Relaxed structures: Co8Si3Ge

One point defect at a time was put into Co8Si3Ge: N interstitial; O interstitial. The perfect cell has 24 atoms. Its lattice was held, and the atoms relaxed.

Co8Si3Ge (Pm), spin-polarized, relaxed in PBE:
{"group": "Pm", "cell": {"a": 4.931, "b": 3.736, "c": 7.088, "beta": 90.17}, "sites": [["Co", "1a", 0.3211, 0, 0.9372], ["Co", "1a", 0.464, 0, 0.2838], ["Co", "1a", 0.8284, 0, 0.5592], ["Co", "1a", 0.9664, 0, 0.2211], ["Co", "1b", 0.0422, 0.5, 0.7784], ["Co", "1b", 0.1735, 0.5, 0.4352], ["Co", "1b", 0.5348, 0.5, 0.7131], ["Co", "1b", 0.6682, 0.5, 0.0709], ["Ge", "1a", 0.7966, 0, 0.8938], ["Si", "1a", 0.2966, 0, 0.6049], ["Si", "1b", 0.2042, 0.5, 0.1076], ["Si", "1b", 0.7039, 0.5, 0.3948]]}

A neutral N interstitial in Co8Si3Ge (Pm), 24-atom cell, spin-polarized, relaxed in PBE:
25
Lattice="-4.9307 -3.7363 0.0072 4.9307 -3.7363 -0.0072 -0.0103 3.7363 7.0878" pbc="T T T"
N -1.664 -5.594 0.457
Co 3.285 -3.751 0.518
Co -1.646 -3.702 0.526
Ge 0.918 -3.756 0.758
Ge -4.012 -3.696 0.765
Co -0.243 -1.858 1.532
Co -0.247 -5.594 1.704
Co -2.673 -1.858 2.034
Co 2.241 -1.858 2.062
Si -1.512 -3.723 2.884
Si -1.512 0.007 2.884
Co 0.838 -3.715 3.117
Co 0.839 -0.001 3.117
Co -0.86 -1.858 3.907
Co 4.092 -1.858 4.043
Si -3.438 -1.858 4.277
Si 1.451 -1.858 4.319
Co -2.269 0.014 5.09
Co 2.662 0.007 5.082
Co 0.204 -3.785 5.521
Co 0.204 0.069 5.521
Si -0.768 -1.858 6.05
Si -1.052 1.878 6.33
Co 1.602 -1.858 6.603
Co 1.614 1.878 6.591

A neutral O interstitial in Co8Si3Ge (Pm), 24-atom cell, spin-polarized, relaxed in PBE:
25
Lattice="-4.9307 -3.7363 0.0072 4.9307 -3.7363 -0.0072 -0.0103 3.7363 7.0878" pbc="T T T"
O -1.569 -5.595 0.283
Co 3.29 -3.79 0.516
Co -1.64 -3.661 0.521
Ge 0.929 -3.755 0.779
Ge -4.002 -3.695 0.785
Co -0.226 -1.858 1.548
Co -0.253 -5.595 1.73
Co -2.676 -1.858 2.029
Co 2.202 -1.861 2.175
Si -1.53 -3.736 2.876
Si -1.527 0.018 2.879
Co 0.819 -3.735 3.139
Co 0.823 0.017 3.139
Co -0.892 -1.86 3.878
Co 4.089 -1.858 4.05
Si -3.423 -1.858 4.281
Si 1.439 -1.86 4.323
Co -2.278 0.008 5.107
Co 2.65 0.009 5.1
Co 0.191 -3.808 5.52
Co 0.194 0.097 5.521
Si -0.658 -1.853 5.977
Si -1.045 1.88 6.34
Co 1.6 -1.856 6.608
Co 1.547 1.88 6.589
